Relaxed structures: Pb3P2O8

In Pb3P2O8, every P atom was replaced by As or Sb. Each began in the structure of Pb3P2O8, and the atoms and the lattice relaxed within its symmetry.

Pb3P2O8 (C2/m), unstable to distortion according to a learned potential, relaxed in r2SCAN+rVV10 (VASP):
{"group": "C2/m", "cell": {"a": 9.454, "b": 5.453, "c": 7.413, "beta": 115.16}, "sites": [["O", "4i", 0.1717, 0.5, 0.0157], ["O", "4i", 0.2236, 0.5, 0.709], ["O", "8j", 0.0073, 0.2689, 0.2913], ["P", "4i", 0.0957, 0.5, 0.7871], ["Pb", "2a", 0, 0, 0], ["Pb", "4i", 0.2104, 0, 0.6316]]}

Pb3P2O8 (started in C2/m), unstable to distortion according to a learned potential, relaxed in rev-vdW-DF2 (VASP) (doubtful: it relaxed to a cell whose proportions differ from the given one's by over 8%):
{"group": "R-3m", "cell": {"a": 5.493, "c": 20.26}, "sites": [["O", "6c", 0, 0, 0.328], ["O", "18h", 0.0245, 0.5122, 0.2361], ["P", "6c", 0, 0, 0.4044], ["Pb", "3a", 0, 0, 0], ["Pb", "6c", 0, 0, 0.2108]]}

Pb3As2O8 (C2/m), unstable to distortion according to a learned potential, relaxed in rev-vdW-DF2 (VASP) (doubtful: it relaxed to a cell whose proportions differ from the given one's by over 8%):
{"group": "C2/m", "cell": {"a": 9.595, "b": 6.061, "c": 7.613, "beta": 116.87}, "sites": [["As", "4i", 0.0956, 0.5, 0.7941], ["O", "4i", 0.2148, 0.5, 0.6809], ["O", "4i", 0.2193, 0.5, 0.0417], ["O", "8j", 0.0325, 0.2774, 0.2752], ["Pb", "2a", 0, 0, 0], ["Pb", "4i", 0.2237, 0, 0.62]]}

Pb3Sb2O8 (C2/m), relaxed in rev-vdW-DF2 (VASP):
{"group": "C2/m", "cell": {"a": 11.184, "b": 6.444, "c": 8.116, "beta": 133.52}, "sites": [["O", "4i", 0.0265, 0, 0.3687], ["O", "4i", 0.1921, 0.5, 0.9332], ["O", "8j", 0.1961, 0.2805, 0.2708], ["Pb", "2a", 0, 0, 0], ["Pb", "4i", 0.096, 0.5, 0.3962], ["Sb", "4i", 0.1967, 0, 0.7521]]}

Pb3As2O8 (C2/m), held on the lattice of Pb3P2O8, relaxed in r2SCAN+rVV10 (VASP):
{"group": "C2/m", "cell": {"a": 9.444, "b": 5.457, "c": 7.412, "beta": 115.14}, "sites": [["As", "4i", 0.0946, 0.5, 0.7839], ["O", "4i", 0.1783, 0.5, 0.0345], ["O", "4i", 0.2333, 0.5, 0.6964], ["O", "8j", 0.0186, 0.2482, 0.3034], ["Pb", "2a", 0, 0, 0], ["Pb", "4i", 0.2042, 0, 0.6123]]}

Pb3As2O8 (C2/m), held on the lattice of Pb3P2O8, relaxed in rev-vdW-DF2 (VASP) (doubtful: it relaxed to a cell whose proportions differ from the given one's by over 8%):
{"group": "C2/m", "cell": {"a": 9.514, "b": 5.493, "c": 7.461, "beta": 115.16}, "sites": [["As", "4i", 0.0945, 0.5, 0.7834], ["O", "4i", 0.1784, 0.5, 0.0354], ["O", "4i", 0.2343, 0.5, 0.6959], ["O", "8j", 0.0192, 0.2465, 0.3042], ["Pb", "2a", 0, 0, 0], ["Pb", "4i", 0.2044, 0, 0.613]]}
